Relaxed structures: Cs2GeF6

In Cs2GeF6, every Cs atom was replaced by K or Rb. Each began in the structure of Cs2GeF6, and the atoms and the lattice relaxed within its symmetry.

Cs2GeF6 (Fm-3m), relaxed in r2SCAN (VASP):
{"group": "Fm-3m", "cell": {"a": 8.957}, "sites": [["Cs", "8c", 0.25, 0.25, 0.25], ["F", "24e", 0, 0, 0.2025], ["Ge", "4a", 0, 0, 0]]}

Cs2GeF6 (Fm-3m), relaxed in LDA (CP2K):
{"group": "Fm-3m", "cell": {"a": 8.7}, "sites": [["Cs", "8c", 0.25, 0.25, 0.25], ["F", "24e", 0, 0, 0.2061], ["Ge", "4a", 0, 0, 0]]}

K2GeF6 (Fm-3m), relaxed in LDA (CP2K):
{"group": "Fm-3m", "cell": {"a": 7.916}, "sites": [["F", "24e", 0, 0, 0.2259], ["Ge", "4a", 0, 0, 0], ["K", "8c", 0.25, 0.25, 0.25]]}

Rb2GeF6 (Fm-3m), relaxed in PBEsol (GPAW):
{"group": "Fm-3m", "cell": {"a": 8.517}, "sites": [["F", "24e", 0, 0, 0.2141], ["Ge", "4a", 0, 0, 0], ["Rb", "8c", 0.25, 0.25, 0.25]]}

Rb2GeF6 (Fm-3m), relaxed in LDA (CP2K):
{"group": "Fm-3m", "cell": {"a": 8.266}, "sites": [["F", "24e", 0, 0, 0.2167], ["Ge", "4a", 0, 0, 0], ["Rb", "8c", 0.25, 0.25, 0.25]]}

Rb2GeF6 (Fm-3m), held on the lattice of Cs2GeF6, relaxed in r2SCAN (VASP):
{"group": "Fm-3m", "cell": {"a": 8.958}, "sites": [["F", "24e", 0, 0, 0.2028], ["Ge", "4a", 0, 0, 0], ["Rb", "8c", 0.25, 0.25, 0.25]]}

Rb2GeF6 (Fm-3m), held on the lattice of Cs2GeF6, relaxed in PBEsol (GPAW):
{"group": "Fm-3m", "cell": {"a": 8.942}, "sites": [["F", "24e", 0, 0, 0.2043], ["Ge", "4a", 0, 0, 0], ["Rb", "8c", 0.25, 0.25, 0.25]]}

Rb2GeF6 (Fm-3m), held on the lattice of Cs2GeF6, relaxed in LDA (CP2K):
{"group": "Fm-3m", "cell": {"a": 8.7}, "sites": [["F", "24e", 0, 0, 0.2065], ["Ge", "4a", 0, 0, 0], ["Rb", "8c", 0.25, 0.25, 0.25]]}
